Relaxed structures: Sc5CoNi4

Films of Sc5CoNi4 with (110) faces were cut to different thicknesses. Each has the bulk's composition, and bare surfaces. The in-plane lattice was held at the bulk's, and all atoms relaxed.

The (110) surface of Sc5CoNi4 (P4/mmm), 4.4 Å film, spin-polarized, relaxed in PBEsol:
20
Lattice="15.5573 0 0 0 4.4039 0 0 0 15.2018" pbc="T T F"
Sc 0 2.202 6.431
Sc 3.127 2.202 6.42
Sc 6.269 2.202 6.433
Sc 9.289 2.202 6.433
Sc 12.43 2.202 6.42
Ni 1.571 0 6.858
Ni 4.665 0 6.854
Co 7.779 0 6.876
Ni 10.892 0 6.854
Ni 13.986 0 6.858
Ni 1.571 2.202 8.343
Ni 4.665 2.202 8.348
Co 7.779 2.202 8.326
Ni 10.892 2.202 8.348
Ni 13.986 2.202 8.343
Sc 0 0 8.771
Sc 3.127 0 8.782
Sc 6.269 0 8.769
Sc 9.289 0 8.769
Sc 12.43 0 8.782

The (110) surface of Sc5CoNi4 (P4/mmm), 6.6 Å film, spin-polarized, relaxed in PBEsol:
30
Lattice="15.5573 0 0 0 4.4039 0 0 0 17.4036" pbc="T T F"
Sc 0 2.202 6.471
Sc 3.118 2.202 6.474
Sc 6.268 2.202 6.491
Sc 9.289 2.202 6.491
Sc 12.439 2.202 6.474
Ni 1.568 0 6.729
Ni 4.682 0 6.715
Co 7.779 0 6.729
Ni 10.876 0 6.715
Ni 13.989 0 6.729
Sc 0 0 8.702
Sc 3.136 0 8.702
Sc 6.273 0 8.702
Sc 9.284 0 8.702
Sc 12.422 0 8.702
Ni 1.583 2.202 8.702
Ni 4.679 2.202 8.702
Co 7.779 2.202 8.702
Ni 10.878 2.202 8.702
Ni 13.975 2.202 8.702
Ni 1.568 0 10.675
Ni 4.682 0 10.689
Co 7.779 0 10.675
Ni 10.876 0 10.689
Ni 13.989 0 10.675
Sc 0 2.202 10.932
Sc 3.118 2.202 10.93
Sc 6.268 2.202 10.912
Sc 9.289 2.202 10.912
Sc 12.439 2.202 10.93

The (110) surface of Sc5CoNi4 (P4/mmm), 8.8 Å film, spin-polarized, relaxed in PBEsol:
40
Lattice="15.5573 0 0 0 4.4039 0 0 0 19.6054" pbc="T T F"
Sc 3.133 2.202 6.439
Sc 12.424 2.202 6.439
Sc 0 2.202 6.451
Sc 6.284 2.202 6.465
Sc 9.273 2.202 6.465
Ni 1.571 0 6.783
Ni 4.678 0 6.767
Co 7.779 0 6.79
Ni 10.88 0 6.767
Ni 13.986 0 6.783
Ni 1.578 2.202 8.566
Ni 4.677 2.202 8.57
Co 7.779 2.202 8.628
Ni 10.88 2.202 8.57
Ni 13.98 2.202 8.566
Sc 0 0 8.739
Sc 3.138 0 8.738
Sc 6.271 0 8.736
Sc 9.286 0 8.736
Sc 12.42 0 8.738
Sc 0 2.202 10.866
Sc 3.138 2.202 10.868
Sc 6.271 2.202 10.869
Sc 9.286 2.202 10.869
Sc 12.42 2.202 10.868
Ni 1.578 0 11.04
Ni 4.677 0 11.036
Co 7.779 0 10.978
Ni 10.88 0 11.036
Ni 13.98 0 11.04
Ni 1.571 2.202 12.822
Ni 4.678 2.202 12.838
Co 7.779 2.202 12.815
Ni 10.88 2.202 12.838
Ni 13.986 2.202 12.822
Sc 6.284 0 13.141
Sc 9.273 0 13.141
Sc 0 0 13.154
Sc 3.133 0 13.166
Sc 12.424 0 13.166
